Relaxed structures: PuF3

In PuF3, every F atom was replaced by H or Cl. Each began in the structure of PuF3, and the atoms and the lattice relaxed within its symmetry.

PuH3 (P63/mmc), spin-polarized, relaxed in r2SCAN:
{"group": "P6_3/mmc", "cell": {"a": 3.765, "c": 6.749}, "sites": [["H", "2b", 0, 0, 0.25], ["H", "4f", "1/3", "2/3", 0.5929], ["Pu", "2c", "1/3", "2/3", 0.25]]}

PuCl3 (P63/mmc), spin-polarized, unstable to distortion according to a learned potential, relaxed in r2SCAN:
{"group": "P6_3/mmc", "cell": {"a": 4.991, "c": 8.645}, "sites": [["Cl", "2b", 0, 0, 0.25], ["Cl", "4f", "1/3", "2/3", 0.5757], ["Pu", "2c", "1/3", "2/3", 0.25]]}
